Relaxed structures: YScCu

The outermost plane of Cu on both faces of a (110) film of YScCu was replaced by Zn, Pd or Ag. The film has 15 atoms in its cell. They relaxed, at the in-plane lattice that an earlier step gave it.

A (110) film of YScCu, about 12 Å thick (on the ordered crystal's own axes), relaxed in PBEsol:
15
Lattice="6.3251 0.0006 0 -1.7346 4.3508 0 0 0 22.3681" pbc="T T F"
Y 5.39 2.149 6.475
Sc 2.373 0.946 6.647
Cu 2.892 3.674 6.712
Y 0.068 0.027 8.831
Cu 3.741 1.492 8.771
Sc 1.484 3.113 8.839
Sc 2.399 0.956 11.184
Y 5.406 2.155 11.184
Cu 2.851 3.658 11.184
Y 0.068 0.027 13.537
Sc 1.484 3.113 13.529
Cu 3.741 1.492 13.597
Sc 2.373 0.946 15.721
Cu 2.892 3.674 15.656
Y 5.39 2.149 15.893

A (110) film of YScCu, about 12 Å thick (on the ordered crystal's own axes), relaxed in r2SCAN:
15
Lattice="6.3251 0.0006 0 -1.7346 4.3508 0 0 0 22.3681" pbc="T T F"
Y 5.373 2.142 6.314
Sc 2.388 0.952 6.524
Cu 2.881 3.67 6.597
Cu 3.746 1.493 8.695
Y 0.016 0.007 8.763
Sc 1.53 3.131 8.79
Sc 2.439 0.972 11.184
Y 5.398 2.152 11.184
Cu 2.846 3.656 11.184
Y 0.016 0.007 13.605
Sc 1.53 3.131 13.579
Cu 3.746 1.493 13.674
Sc 2.388 0.952 15.844
Cu 2.881 3.67 15.771
Y 5.373 2.142 16.054

A (110) film of YScCu, about 12 Å thick (on the ordered crystal's own axes), with Zn for the outermost Cu, relaxed in PBEsol:
15
Lattice="6.3251 0.0006 0 -1.7346 4.3508 0 0 0 22.4196" pbc="T T F"
Y 5.447 2.172 6.507
Zn 2.885 3.672 6.51
Sc 2.345 0.935 6.691
Cu 3.73 1.487 8.826
Y 0.054 0.022 8.865
Sc 1.481 3.112 8.863
Sc 2.407 0.96 11.21
Y 5.417 2.16 11.21
Cu 2.842 3.654 11.21
Y 0.054 0.022 13.555
Cu 3.73 1.487 13.593
Sc 1.481 3.112 13.557
Sc 2.345 0.935 15.729
Y 5.447 2.172 15.913
Zn 2.885 3.672 15.909

A (110) film of YScCu, about 12 Å thick (on the ordered crystal's own axes), with Zn for the outermost Cu, relaxed in r2SCAN:
15
Lattice="6.3251 0.0006 0 -1.7346 4.3508 0 0 0 22.4196" pbc="T T F"
Y 5.443 2.17 6.337
Zn 2.869 3.665 6.36
Sc 2.375 0.947 6.581
Cu 3.73 1.487 8.781
Sc 1.521 3.128 8.809
Y 4.583 4.348 8.792
Sc 2.443 0.974 11.21
Y 5.408 2.156 11.21
Cu 2.838 3.653 11.21
Cu 3.73 1.487 13.639
Sc 1.521 3.128 13.61
Y 4.583 4.348 13.628
Sc 2.375 0.947 15.839
Y 5.443 2.17 16.082
Zn 2.869 3.665 16.06

A (110) film of YScCu, about 12 Å thick (on the ordered crystal's own axes), with Pd for the outermost Cu, spin-polarized, relaxed in PBEsol:
15
Lattice="6.3251 0.0006 0 -1.7346 4.3508 0 0 0 22.4196" pbc="T T F"
Y 5.372 2.142 6.428
Sc 2.386 0.951 6.62
Pd 2.896 3.676 6.723
Cu 3.728 1.486 8.798
Y 0.067 0.027 8.855
Sc 1.499 3.119 8.878
Sc 2.396 0.955 11.21
Y 5.394 2.15 11.21
Cu 2.866 3.664 11.21
Sc 1.499 3.119 13.541
Y 0.067 0.027 13.565
Cu 3.728 1.486 13.622
Pd 2.896 3.676 15.697
Sc 2.386 0.951 15.799
Y 5.372 2.142 15.992

A (110) film of YScCu, about 12 Å thick (on the ordered crystal's own axes), with Pd for the outermost Cu, spin-polarized, relaxed in r2SCAN (doubtful):
15
Lattice="6.3251 0.0006 0 -1.7346 4.3508 0 0 0 22.4196" pbc="T T F"
Y 5.377 2.144 6.297
Sc 2.384 0.951 6.528
Pd 2.886 3.672 6.631
Cu 3.724 1.485 8.741
Y 0.062 0.025 8.788
Sc 1.511 3.124 8.841
Sc 2.387 0.952 11.21
Y 5.407 2.156 11.21
Cu 2.869 3.665 11.21
Y 0.062 0.025 13.632
Sc 1.511 3.124 13.579
Cu 3.724 1.485 13.679
Pd 2.886 3.672 15.789
Sc 2.384 0.951 15.891
Y 5.377 2.144 16.123

A (110) film of YScCu, about 12 Å thick (on the ordered crystal's own axes), with Ag for the outermost Cu, relaxed in PBEsol:
15
Lattice="6.3251 0.0006 0 -1.7346 4.3508 0 0 0 22.4196" pbc="T T F"
Y -0.861 2.178 6.499
Ag 2.883 3.671 6.552
Sc 2.312 0.922 6.69
Cu 3.736 1.49 8.796
Y 0.099 0.039 8.874
Sc 1.462 3.104 8.888
Sc 2.392 0.954 11.21
Y 5.386 2.148 11.21
Cu 2.858 3.661 11.21
Y 0.099 0.039 13.545
Sc 1.462 3.104 13.531
Cu 3.736 1.49 13.624
Sc 2.312 0.922 15.729
Y -0.861 2.178 15.92
Ag 2.883 3.671 15.868

A (110) film of YScCu, about 12 Å thick (on the ordered crystal's own axes), with Ag for the outermost Cu, relaxed in r2SCAN:
15
Lattice="6.3251 0.0006 0 -1.7346 4.3508 0 0 0 22.4196" pbc="T T F"
Y -0.86 2.178 6.353
Ag 2.878 3.669 6.408
Sc 2.324 0.927 6.598
Y 0.058 0.023 8.794
Cu 3.735 1.489 8.757
Sc 1.502 3.12 8.822
Sc 2.412 0.962 11.21
Y 5.366 2.139 11.21
Cu 2.849 3.657 11.21
Y 0.058 0.023 13.626
Sc 1.502 3.12 13.598
Cu 3.735 1.489 13.663
Sc 2.324 0.927 15.822
Ag 2.878 3.669 16.012
Y -0.86 2.178 16.067
